Relaxed structures: InHf5N4

In InHf5N4, a fraction x of the Hf atoms was replaced by Zr. Every composition used one cell of 10 atoms with 5 of these sites, and the atoms and the lattice relaxed.

InHf5N4 (C2/m), relaxed in BEEF-vdW (VASP):
{"group": "C2/m", "cell": {"a": 14.274, "b": 3.218, "c": 6.413, "beta": 102.21}, "sites": [["Hf", "2c", 0, 0, 0.5], ["Hf", "4i", 0.1682, 0.5, 0.8375], ["Hf", "4i", 0.1704, 0.5, 0.3311], ["In", "2a", 0, 0, 0], ["N", "4i", 0.0004, 0.5, 0.2547], ["N", "4i", 0.166, 0, 0.0788]]}

InHf3Zr2N4 (Cm), relaxed in PBEsol (VASP):
{"group": "Cm", "cell": {"a": 13.786, "b": 3.241, "c": 6.513, "beta": 103.64}, "sites": [["Hf", "2a", 0.1637, 0.5, 0.8473], ["Hf", "2a", 0.1723, 0.5, 0.3234], ["Hf", "2a", 0.3274, 0, 0.6747], ["In", "2a", 0.4987, 0.5, 0.0017], ["N", "2a", 0.0074, 0.5, 0.2572], ["N", "2a", 0.1668, 0, 0.084], ["N", "2a", 0.3298, 0.5, 0.9053], ["N", "2a", 0.4952, 0, 0.7477], ["Zr", "2a", 0.0024, 0, 0.5027], ["Zr", "2a", 0.3363, 0, 0.1561]]}

InHf3Zr2N4 (Cm), relaxed in BEEF-vdW (VASP):
{"group": "Cm", "cell": {"a": 13.882, "b": 3.281, "c": 6.608, "beta": 103.57}, "sites": [["Hf", "2a", 0.1634, 0.5, 0.8452], ["Hf", "2a", 0.1734, 0.5, 0.325], ["Hf", "2a", 0.3262, 0, 0.673], ["In", "2a", 0.4986, 0.5, 0.0021], ["N", "2a", 0.0078, 0.5, 0.2573], ["N", "2a", 0.1667, 0, 0.0819], ["N", "2a", 0.3297, 0.5, 0.9051], ["N", "2a", 0.495, 0, 0.7482], ["Zr", "2a", 0.0025, 0, 0.5027], ["Zr", "2a", 0.3367, 0, 0.1596]]}

InHf2Zr3N4 (C2/m), relaxed in PBEsol (VASP):
{"group": "C2/m", "cell": {"a": 13.891, "b": 3.25, "c": 6.51, "beta": 103.74}, "sites": [["Hf", "4i", 0.1713, 0.5, 0.3234], ["In", "2a", 0, 0, 0], ["N", "4i", 0.0071, 0.5, 0.2567], ["N", "4i", 0.1678, 0, 0.0944], ["Zr", "2c", 0, 0, 0.5], ["Zr", "4i", 0.164, 0.5, 0.847]]}

InHf2Zr3N4 (C2/m), relaxed in BEEF-vdW (VASP):
{"group": "C2/m", "cell": {"a": 14.005, "b": 3.29, "c": 6.603, "beta": 103.76}, "sites": [["Hf", "4i", 0.1727, 0.5, 0.3241], ["In", "2a", 0, 0, 0], ["N", "4i", 0.008, 0.5, 0.2576], ["N", "4i", 0.1677, 0, 0.0947], ["Zr", "2c", 0, 0, 0.5], ["Zr", "4i", 0.1637, 0.5, 0.8449]]}

InHfZr4N4 (Cm), relaxed in PBEsol (VASP):
{"group": "Cm", "cell": {"a": 13.914, "b": 3.253, "c": 6.514, "beta": 103.31}, "sites": [["Hf", "2a", 0.1651, 0.5, 0.8474], ["In", "2a", 0.4989, 0.5, 0.0014], ["N", "2a", 0.003, 0.5, 0.2548], ["N", "2a", 0.1666, 0, 0.0761], ["N", "2a", 0.3305, 0.5, 0.9143], ["N", "2a", 0.4993, 0, 0.7492], ["Zr", "2a", 0.002, 0, 0.5022], ["Zr", "2a", 0.1705, 0.5, 0.3242], ["Zr", "2a", 0.3291, 0, 0.6745], ["Zr", "2a", 0.3349, 0, 0.1559]]}

InHfZr4N4 (Cm), relaxed in BEEF-vdW (VASP):
{"group": "Cm", "cell": {"a": 13.99, "b": 3.295, "c": 6.621, "beta": 103.36}, "sites": [["Hf", "2a", 0.1646, 0.5, 0.8461], ["In", "2a", 0.4989, 0.5, 0.0016], ["N", "2a", 0.0034, 0.5, 0.255], ["N", "2a", 0.1667, 0, 0.0734], ["N", "2a", 0.3304, 0.5, 0.9152], ["N", "2a", 0.4992, 0, 0.7493], ["Zr", "2a", 0.002, 0, 0.5021], ["Zr", "2a", 0.1721, 0.5, 0.3261], ["Zr", "2a", 0.3274, 0, 0.6728], ["Zr", "2a", 0.3354, 0, 0.1583]]}

InZr5N4 (C2/m), relaxed in PBEsol (VASP):
{"group": "C2/m", "cell": {"a": 14.187, "b": 3.244, "c": 6.447, "beta": 102.91}, "sites": [["In", "2a", 0, 0, 0], ["N", "4i", 0.0014, 0.5, 0.253], ["N", "4i", 0.1667, 0, 0.084], ["Zr", "2c", 0, 0, 0.5], ["Zr", "4i", 0.1667, 0.5, 0.8449], ["Zr", "4i", 0.1676, 0.5, 0.325]]}

InZr5N4 (C2/m), relaxed in BEEF-vdW (VASP):
{"group": "C2/m", "cell": {"a": 14.445, "b": 3.27, "c": 6.495, "beta": 102.62}, "sites": [["In", "2a", 0, 0, 0], ["N", "4i", 0.0007, 0.5, 0.2527], ["N", "4i", 0.1661, 0, 0.082], ["Zr", "2c", 0, 0, 0.5], ["Zr", "4i", 0.1676, 0.5, 0.8425], ["Zr", "4i", 0.1678, 0.5, 0.3268]]}
